Relaxed structures: Ga3NAsSb

Films of Ga3NAsSb with (010) faces were cut to different thicknesses. Each has the bulk's composition, and bare surfaces. Indices refer to the conventional cell of the ordered crystal (Cm). The in-plane lattice was held at the bulk's, and all atoms relaxed.

Ga3NAsSb (Cm), relaxed in PBEsol:
{"group": "Cm", "cell": {"a": 12.744, "b": 3.801, "c": 5.401, "beta": 114.87}, "sites": [["As", "2a", 0.4951, 0, 0.7392], ["Ga", "2a", 0.192, 0.5, 0.7575], ["Ga", "2a", 0.3419, 0, 0.2689], ["Ga", "2a", 0.4663, 0.5, 0.9855], ["N", "2a", 0.3364, 0.5, 0.0871], ["Sb", "2a", 0.1683, 0, 0.4118]]}

The (010) surface of Ga3NAsSb (Cm), 3.8 Å film, relaxed in r2SCAN:
12
Lattice="11.5902 -0.0033 0 -0.021 5.3903 0 0 0 14.9011" pbc="T T F"
Sb 7.544 1.557 5.771
As 0.184 1.544 6.13
Ga 9.714 2.645 6.822
N 3.841 1.6 7.234
Ga 5.525 2.431 7.265
Ga 2.12 2.343 7.426
Ga 7.905 5.036 7.475
Ga 11.31 5.125 7.637
N 9.626 4.293 7.667
Ga 3.908 5.342 8.079
As 5.968 4.237 8.771
Sb 1.738 4.254 9.13

The (010) surface of Ga3NAsSb (Cm), 3.8 Å film, relaxed in PBEsol:
12
Lattice="11.5622 -0.0002 0 -0.0195 5.401 0 0 0 14.9011" pbc="T T F"
Sb 7.532 1.572 5.786
As 0.179 1.552 6.123
Ga 9.691 2.645 6.857
N 3.833 1.603 7.211
Ga 5.516 2.436 7.278
Ga 2.111 2.344 7.431
Ga 7.883 5.044 7.471
Ga 11.288 5.137 7.623
N 9.604 4.303 7.69
Ga 3.9 5.346 8.044
As 5.95 4.252 8.779
Sb 1.741 4.272 9.115

The (010) surface of Ga3NAsSb (Cm), 5.7 Å film, relaxed in r2SCAN:
18
Lattice="11.5902 -0.0033 0 -0.021 5.3903 0 0 0 16.8022" pbc="T T F"
Sb 7.785 1.32 6.017
As 11.509 1.351 6.198
N 3.866 1.476 6.747
Ga 2.147 2.191 6.758
Ga 5.497 2.372 6.77
Ga 9.728 2.887 6.92
Ga 11.227 0.128 8.401
Ga 3.941 0.422 8.401
Sb 1.879 4.21 8.401
As 5.782 4.203 8.401
N 9.659 4.21 8.401
Ga 7.982 5.369 8.401
Ga 9.728 2.887 9.883
Ga 2.147 2.191 10.045
Ga 5.497 2.372 10.032
N 3.866 1.476 10.055
As 11.509 1.351 10.604
Sb 7.785 1.32 10.786

The (010) surface of Ga3NAsSb (Cm), 5.7 Å film, relaxed in PBEsol:
18
Lattice="11.5622 -0.0002 0 -0.0195 5.401 0 0 0 16.8022" pbc="T T F"
Sb 7.776 1.315 6.028
As 11.474 1.354 6.197
N 3.86 1.47 6.732
Ga 2.139 2.19 6.778
Ga 5.492 2.371 6.788
Ga 9.705 2.895 6.932
Ga 11.184 0.154 8.401
Ga 3.934 0.433 8.401
Sb 1.866 4.232 8.401
As 5.773 4.22 8.401
N 9.635 4.231 8.401
Ga 7.969 5.394 8.401
Ga 9.705 2.895 9.87
Ga 2.139 2.19 10.025
Ga 5.492 2.371 10.014
N 3.86 1.47 10.07
As 11.474 1.354 10.605
Sb 7.776 1.315 10.775

The (010) surface of Ga3NAsSb (Cm), 7.6 Å film, relaxed in r2SCAN:
24
Lattice="11.5902 -0.0033 0 -0.021 5.3903 0 0 0 18.7033" pbc="T T F"
Sb 7.757 1.335 5.946
As 11.543 1.325 6.184
N 3.861 1.467 6.921
Ga 2.143 2.177 6.859
Ga 5.496 2.344 6.868
Ga 9.738 2.762 7.02
Ga 7.977 5.231 8.187
Ga 11.242 0.019 8.284
Sb 1.923 4.173 8.441
As 5.738 4.184 8.413
N 9.664 4.16 8.379
Ga 3.936 0.446 8.536
Ga 9.72 3.14 10.168
N 3.879 1.466 10.325
Sb 7.728 1.476 10.262
As 11.544 1.487 10.29
Ga 5.436 2.716 10.42
Ga 2.192 2.537 10.517
Ga 3.953 0.069 11.683
N 9.645 4.16 11.782
Ga 7.928 4.871 11.845
Ga 11.28 5.038 11.835
As 5.738 4.022 12.519
Sb 1.951 4.032 12.757

The (010) surface of Ga3NAsSb (Cm), 7.6 Å film, relaxed in PBEsol:
24
Lattice="11.5622 -0.0002 0 -0.0195 5.401 0 0 0 18.7033" pbc="T T F"
Sb 7.75 1.329 5.976
As 11.506 1.327 6.192
N 3.854 1.465 6.903
Ga 2.133 2.179 6.874
Ga 5.493 2.346 6.889
Ga 9.715 2.756 7.063
Ga 7.964 5.244 8.209
Ga 11.203 0.032 8.295
Sb 1.915 4.193 8.436
As 5.726 4.203 8.416
N 9.642 4.173 8.398
Ga 3.928 0.457 8.527
Ga 9.699 3.158 10.176
N 3.87 1.473 10.305
Sb 7.706 1.493 10.268
As 11.517 1.503 10.287
Ga 5.412 2.732 10.409
Ga 2.192 2.544 10.494
Ga 3.944 0.056 11.641
N 9.625 4.165 11.801
Ga 7.904 4.88 11.83
Ga 11.264 5.047 11.814
As 5.715 4.028 12.512
Sb 1.96 4.029 12.727
